Crystal record: Sn4NF4Cl (Cm)

The starting structure is that of Sn2OF2 (C2/m), with O replaced by equal parts of N and Cl in one ordered arrangement.

The geometry is from rVV10 (our DFT code, 420 eV cutoff) under symmetry constraints. Single-point runs followed with the hybrid HSE06@PBE (GPAW) and r2SCAN+rVV10+SOC (our DFT code).

Computing times, on virtual CPUs of a shared Intel Xeon (Granite Rapids) server
Method | k-points | One run
rVV10 (our DFT code) | 4×4×5 | 1.8 min on 1 CPU
r2SCAN+rVV10+SOC (our DFT code) | 4×4×5 | 5.9 min on 2 CPUs
HSE06@PBE (GPAW) | 2×2×3 | not given
One run is the wall time to compute the 10-atom cell from scratch, at fixed geometry with those k-points, plus any analysis of its bands, orbitals and charges, which differs between methods.

The geometry comes from the rVV10 functional, which tends to make lattice constants too large, by up to about 3%.

Band gap (eV): rVV10 gives 1.73, HSE06@PBE gives 2.60, r2SCAN+rVV10+SOC gives 2.10
Formation energy (eV/atom): rVV10 gives −1.529
Volume per atom (Å³): rVV10 gives 21.99
Harmonic-mean electron mass (m_e): rVV10 gives 0.418
Harmonic-mean hole mass (m_e): rVV10 gives 0.87
Highest TO phonon at Γ (cm⁻¹): rVV10 gives 644

In rVV10 the gap is direct; the valence edge is mainly N p, Sn s and Sn p; the conduction edge is mainly Sn p. Local-orbital LDA in the program SIESTA disagrees on the volume per atom, giving 18.75 Å³. Local-orbital rev-vdW-DF2 in the program CP2K has no result, as its relaxation didn't settle in 14 steps.

At 0 K, rVV10 finds no imaginary vibration at the zone centre.

{"space_group": "Cm (No. 8)", "abc_angstrom": [10.036, 8.196, 5.347], "angles": [90, 90.77, 90], "sites": [["N", "2a", 0.3704, 0, 0.7032], ["F", "4b", 0.2462, 0.3263, 0.751], ["F", "4b", 0.3156, 0.2006, 0.2174], ["Cl", "2a", 0.584, 0, 0.2177], ["Sn", "4b", 0.4427, 0.2196, 0.5688], ["Sn", "2a", 0.2196, 0, 0.9686], ["Sn", "2a", 0.8169, 0, 0.0362]]}